Sn2Cd3SSe4 (Imm2)

Sn2Cd3SSe4 was modelled from Mg2Cd3SSe4 (Imm2; itself made from CdSe by substitution) by replacing Mg by Zn, then replacing Zn by Sn.

Our DFT code relaxed the cell in PBEsol, with our DFT code's soft PAW datasets, plane waves to 420 eV, Gaussian smearing of 0.02 eV. That geometry also served for the hybrid HSE06 (VASP). A copy was also relaxed with the machine-learned potential PET-OMat-S.

Computing times, on virtual CPUs of a shared AMD EPYC server
Method | k-points | One run
PBEsol (our DFT code) | 6×6×6 | 93 s on 1 CPU
r2SCAN (our DFT code) | 6×6×6 | 1.9 min on 1 CPU
HSE06 (VASP) | 4×4×4 | not given
r2SCANh (our DFT code) | 4×4×4 | 79 s on 6 CPUs
PET-OMat-S | n/a | under 1 s on 1 CPU
One run is the wall time to compute the 10-atom cell from scratch, at fixed geometry with those k-points, plus any analysis of its bands, orbitals and charges, which differs between methods. Semilocal runs correct the energies, forces and stresses of r2SCANh (our DFT code) for a coarse k-mesh, and a single run's time leaves them out.

The cell's proportions changed by 32% as it relaxed. The formation energy's elemental references include the S8 molecule.

The crystal is orthorhombic (Imm2). Its primitive cell in POSCAR format:
Sn2Cd3SSe4
1.0
0 -4.1338 0
0 0 5.5233
-12.9245 2.0669 2.7617
Sn S Se Cd
2 1 4 3
Direct
0.3132 0.7431 0.6263
0.6868 0.3694 0.3737
0 0.2232 0
0.4131 0.8084 0.8263
0.5869 0.6347 0.1737
0.1774 0.0523 0.3547
0.8226 0.4071 0.6453
0.9132 0.1037 0.8263
0.5 0.4783 0
0.0868 0.93 0.1737

Sn has 3 Se at 2.74 to 2.75 Å.

Property | Method and value
Band gap (eV) | PBEsol gives 1.34, HSE06 gives 2.11
Formation energy (eV/atom) | PBEsol gives −0.447, PET-OMat-S gives −0.502
Volume per atom (Å³) | PBEsol gives 29.51, PET-OMat-S gives 32.81
Mean static permittivity | PBEsol gives 11.6
Harmonic-mean electron mass (m_e) | PBEsol gives 0.332
Harmonic-mean hole mass (m_e) | PBEsol gives 0.84

In PBEsol the gap is indirect; the valence edge is mainly Se p.

At 0 K, PBEsol finds it unstable against strain.